Relaxed structures: LaY4Al2

Films of LaY4Al2 were cut with (11-20) or (10-11) faces. Each has the bulk's composition, and bare surfaces. Indices refer to the conventional cell of the ordered crystal (R-3m). The in-plane lattice was held at the bulk's, and all atoms relaxed.

The (11-20) surface of LaY4Al2 (R-3m), 8.0 Å film, relaxed in r2SCAN:
21
Lattice="8.4894 0.0024 0 -3.433 8.6939 0 0 0 18.3105" pbc="T T F"
Y 3.473 2.992 6.294
Y 1.584 5.704 6.294
La -1.716 4.347 6.496
Y 6.193 0.662 6.58
Al 0.614 2.066 6.631
Al 4.442 6.631 6.631
Y -1.136 8.035 6.58
La 0 0 9.155
Y 3.467 1.4 9.155
Al 6.293 2.501 9.155
Y 0.886 3.825 9.155
Y 4.17 4.872 9.155
Al -1.237 6.196 9.155
Y 1.589 7.296 9.155
Y 6.193 0.662 11.731
Al 0.614 2.066 11.679
Al 4.442 6.631 11.679
Y -1.136 8.035 11.731
La -1.716 4.347 11.814
Y 3.473 2.992 12.017
Y 1.584 5.704 12.017

The (11-20) surface of LaY4Al2 (R-3m), 8.0 Å film, relaxed in PBEsol:
21
Lattice="8.348 0 0 -3.3782 8.5553 0 0 0 18.3105" pbc="T T F"
Y 3.386 2.932 6.324
Y 1.584 5.624 6.324
La -1.689 4.278 6.526
Y 6.025 0.649 6.652
Al 0.55 2.002 6.689
Al 4.42 6.553 6.689
Y -1.055 7.907 6.652
La 0 0 9.155
Y 3.433 1.396 9.155
Al 6.252 2.488 9.155
Y 0.892 3.788 9.155
Y 4.078 4.768 9.155
Al -1.282 6.067 9.155
Y 1.537 7.16 9.155
Al 0.55 2.002 11.621
Al 4.42 6.553 11.621
Y 6.025 0.649 11.659
Y -1.055 7.907 11.659
La -1.689 4.278 11.784
Y 3.386 2.932 11.987
Y 1.584 5.624 11.987
